Computed properties of MnCoPt6 (Pmm2)

This crystal was modelled from MnCoNi6 (Pmm2; itself made from Ni3Fe by substitution) by replacing Ni by Pt.

The geometry is from PBEsol (VASP, 500 eV cutoff) under symmetry constraints. Single-point runs followed with r2SCAN (VASP). Values from the machine-learned potential MACE-MPA-0 follow a separate relaxation.

Computing times, on virtual CPUs of a shared server
Method | k-points | One run
PBEsol (VASP) | 10×8×9 | 2.3 min on 16 CPUs
r2SCAN (VASP) | 10×8×9 | 13 min on 16 CPUs
MACE-MPA-0 | n/a | under 1 s on 1 CPU
One run is the wall time to compute the 8-atom cell from scratch, at fixed geometry with those k-points, plus any analysis of its bands, orbitals and charges, which differs between methods.

The formation energy's elemental references include antiferromagnetic fcc Mn. Bulk MnCoPt6 was computed with parallel spins. At its relaxed geometry under PBEsol, one antiparallel start ends about 65 meV per magnetic atom higher, and no other order was tried.

The crystal is orthorhombic (Pmm2). Its primitive cell in JSON:
{"lattice_angstrom": [[4.4639, 0.0, 0.0], [0.0, 5.425, 0.0], [0.0, 0.0, 4.7388]], "species": ["Mn", "Co", "Pt", "Pt", "Pt", "Pt", "Pt", "Pt"], "fractional": [[0.5, 0.0, 0.1677], [0.0, 0.5, 0.8361], [0.0, 0.0, 0.8358], [0.5, 0.5, 0.1572], [0.5, 0.2498, 0.6671], [0.0, 0.7451, 0.3345], [0.0, 0.2549, 0.3345], [0.5, 0.7502, 0.6671]]}

Formation energy (eV/atom): PBEsol gives −0.106, MACE-MPA-0 gives −0.140
Spin moment per atom (μB): PBEsol gives 0.88, r2SCAN gives 0.98
Volume per atom (Å³): PBEsol gives 14.34, MACE-MPA-0 gives 15.01
Bulk modulus (GPa): MACE-MPA-0 gives 211

It has no band gap in PBEsol, and the states at the Fermi level are mainly Pt d and Co d.

At 0 K, MACE-MPA-0 finds no imaginary vibration in a supercell of 64 atoms.